Relaxed structures: CrFe2

In CrFe2, every Fe atom was replaced by Mn or Co. Each began in the structure of CrFe2, and the atoms and the lattice relaxed within its symmetry.

CrFe2 (Fmmm), spin-polarized, not the ground state, relaxed in PBEsol (Quantum ESPRESSO):
{"group": "Fmmm", "cell": {"a": 2.837, "b": 3.897, "c": 11.847}, "sites": [["Cr", "4a", 0, 0, 0], ["Fe", "8i", 0, 0, 0.3335]]}

CrMn2 (Fmmm), spin-polarized, unstable to distortion according to a learned potential, relaxed in PBEsol (Quantum ESPRESSO):
{"group": "Fmmm", "cell": {"a": 2.788, "b": 3.937, "c": 11.718}, "sites": [["Cr", "4a", 0, 0, 0], ["Mn", "8i", 0, 0, 0.3332]]}
